Relaxed structures: BSe

In BSe, every Se atom was replaced by S or Te. Each began in the structure of BSe, and the atoms and the lattice relaxed within its symmetry.

BS (Fmm2), relaxed in HSE06+D3 (VASP):
{"group": "Fmm2", "cell": {"a": 3.015, "b": 13.905, "c": 5.218}, "sites": [["B", "8c", 0, 0.062, 0], ["S", "8c", 0, 0.122, 0.6666]]}

BTe (Fmm2), unstable to distortion according to a learned potential, relaxed in HSE06+D3 (VASP):
{"group": "Fmm2", "cell": {"a": 3.527, "b": 15.791, "c": 6.101}, "sites": [["B", "8c", 0, 0.0542, 0], ["Te", "8c", 0, 0.1198, 0.6666]]}

BTe (Fmm2), unstable to distortion according to a learned potential, relaxed in rev-vdW-DF2 (Quantum ESPRESSO):
{"group": "Fmm2", "cell": {"a": 3.574, "b": 15.401, "c": 6.173}, "sites": [["B", "8c", 0, 0.0553, 0.0001], ["Te", "8c", 0, 0.1245, 0.6665]]}
